Relaxed structures: TiV3

In TiV3, every V atom was replaced by Mo, Ta or W. Each began in the structure of TiV3, and the atoms and the lattice relaxed within its symmetry.

TiMo3 (Cmcm), relaxed in r2SCAN:
{"group": "Cmcm", "cell": {"a": 6.317, "b": 8.839, "c": 4.463}, "sites": [["Mo", "4c", 0, 0.373, 0.25], ["Mo", "8g", 0.2468, 0.3744, 0.75], ["Ti", "4c", 0, 0.123, 0.75]]}

TiMo3 (Cmcm), relaxed in PBEsol:
{"group": "Cmcm", "cell": {"a": 6.268, "b": 8.787, "c": 4.427}, "sites": [["Mo", "4c", 0, 0.3734, 0.25], ["Mo", "8g", 0.2475, 0.3744, 0.75], ["Ti", "4c", 0, 0.1235, 0.75]]}

TiTa3 (Cmcm), relaxed in r2SCAN:
{"group": "Cmcm", "cell": {"a": 6.593, "b": 9.31, "c": 4.635}, "sites": [["Ta", "4c", 0, 0.3705, 0.25], ["Ta", "8g", 0.2441, 0.3743, 0.75], ["Ti", "4c", 0, 0.1189, 0.75]]}

TiTa3 (Cmcm), relaxed in PBEsol:
{"group": "Cmcm", "cell": {"a": 6.53, "b": 9.238, "c": 4.595}, "sites": [["Ta", "4c", 0, 0.3716, 0.25], ["Ta", "8g", 0.2476, 0.3744, 0.75], ["Ti", "4c", 0, 0.1198, 0.75]]}

TiW3 (Cmcm), relaxed in r2SCAN:
{"group": "Cmcm", "cell": {"a": 6.332, "b": 8.909, "c": 4.479}, "sites": [["Ti", "4c", 0, 0.1233, 0.75], ["W", "4c", 0, 0.3737, 0.25], ["W", "8g", 0.2479, 0.3742, 0.75]]}

TiW3 (Cmcm), relaxed in PBEsol:
{"group": "Cmcm", "cell": {"a": 6.299, "b": 8.865, "c": 4.447}, "sites": [["Ti", "4c", 0, 0.1239, 0.75], ["W", "4c", 0, 0.374, 0.25], ["W", "8g", 0.2486, 0.3742, 0.75]]}

TiMo3 (Cmcm), held on the lattice of TiV3, relaxed in r2SCAN:
{"group": "Cmcm", "cell": {"a": 6.176, "b": 8.724, "c": 4.226}, "sites": [["Mo", "4c", 0, 0.3735, 0.25], ["Mo", "8g", 0.2488, 0.3744, 0.75], ["Ti", "4c", 0, 0.1235, 0.75]]}

TiMo3 (Cmcm), held on the lattice of TiV3, relaxed in PBEsol:
{"group": "Cmcm", "cell": {"a": 6.118, "b": 8.633, "c": 4.189}, "sites": [["Mo", "4c", 0, 0.3738, 0.25], ["Mo", "8g", 0.2497, 0.3744, 0.75], ["Ti", "4c", 0, 0.1239, 0.75]]}
